Relaxed structures: Ta2O5

In Ta2O5, one O atom in 20 (site 3 of 3) was replaced by N, F or Cl. All runs used one cell of 28 atoms, in which the atoms and the lattice relaxed.

N substituting for O (site 3 of 3) in Ta2O5 (Cmmm), 1 in 20, spin-polarized, relaxed in PBE (Quantum ESPRESSO):
{"group": "C2/m", "cell": {"a": 13.765, "b": 7.789, "c": 8.796, "beta": 122.46}, "sites": [["N", "2a", 0, 0, 0], ["O", "2b", 0, 0.5, 0], ["O", "4i", 0.0125, 0.5, 0.6568], ["O", "4i", 0.0156, 0, 0.656], ["O", "4i", 0.232, 0.5, 0.8447], ["O", "4i", 0.2396, 0, 0.8403], ["O", "4i", 0.2477, 0, 0.4939], ["O", "8j", 0.1074, 0.249, 0.9284], ["O", "8j", 0.1395, 0.2501, 0.5754], ["Ta", "4i", 0.1086, 0.5, 0.9274], ["Ta", "4i", 0.1105, 0, 0.9255], ["Ta", "4i", 0.1408, 0, 0.5706], ["Ta", "4i", 0.1412, 0.5, 0.5739]]}

F substituting for O (site 3 of 3) in Ta2O5 (Cmmm), 1 in 20, relaxed in PBE (Quantum ESPRESSO):
{"group": "C2/m", "cell": {"a": 13.783, "b": 7.76, "c": 8.821, "beta": 122.14}, "sites": [["F", "2a", 0, 0, 0], ["O", "2b", 0, 0.5, 0], ["O", "4i", 0.0115, 0.5, 0.6575], ["O", "4i", 0.0135, 0, 0.6574], ["O", "4i", 0.2325, 0.5, 0.8429], ["O", "4i", 0.2349, 0, 0.844], ["O", "4i", 0.2476, 0, 0.4938], ["O", "8j", 0.1089, 0.2477, 0.9302], ["O", "8j", 0.1403, 0.2496, 0.5769], ["Ta", "4i", 0.1051, 0.5, 0.922], ["Ta", "4i", 0.1197, 0, 0.9216], ["Ta", "4i", 0.1399, 0, 0.5672], ["Ta", "4i", 0.1412, 0.5, 0.5741]]}

Cl substituting for O (site 3 of 3) in Ta2O5 (Cmmm), 1 in 20, relaxed in PBE (Quantum ESPRESSO):
28
Lattice="0 -7.7309 0 2.0022 -3.8654 6.7532 -7.7876 3.8654 0.0579" pbc="T T T"
O -1 -0.001 0.683
O -4.78 -0.001 0.94
O -4.85 -3.867 0.961
O -0.931 -3.867 0.952
Ta -6.81 -3.867 1.121
O -2.828 -5.797 1.443
O -6.739 -1.949 1.399
O -2.828 -1.936 1.443
O -6.739 1.947 1.399
Ta -2.972 -3.867 1.517
Ta -6.685 -0.001 1.507
Ta -2.868 -0.001 1.465
Cl 0.152 -7.732 3.38
O -3.029 -3.867 3.446
O -6.754 -0.001 3.416
O -2.904 -0.001 3.397
Ta -2.798 -7.732 5.309
Ta 0.951 -3.867 5.288
O 1.101 -9.64 5.371
O -2.85 -5.806 5.402
O 1.101 -5.824 5.371
Ta -2.887 -3.867 5.36
O -2.85 -1.927 5.402
Ta 1.04 -7.732 5.71
O -0.931 -3.867 5.777
O -4.775 -7.732 5.872
O -4.772 -3.867 6.031
O -0.933 -7.732 6.064
